Relaxed structures: SmGd2AlN

In SmGd2AlN, every Gd atom was replaced by Ti or Dy. Each began in the structure of SmGd2AlN, and the atoms and the lattice relaxed within its symmetry.

SmGd2AlN (P4/mmm), spin-polarized, relaxed in PBEsol (VASP):
{"group": "P4/mmm", "cell": {"a": 4.795, "c": 4.85}, "sites": [["Al", "1a", 0, 0, 0], ["Gd", "2e", 0, 0.5, 0.5], ["N", "1d", 0.5, 0.5, 0.5], ["Sm", "1c", 0.5, 0.5, 0]]}
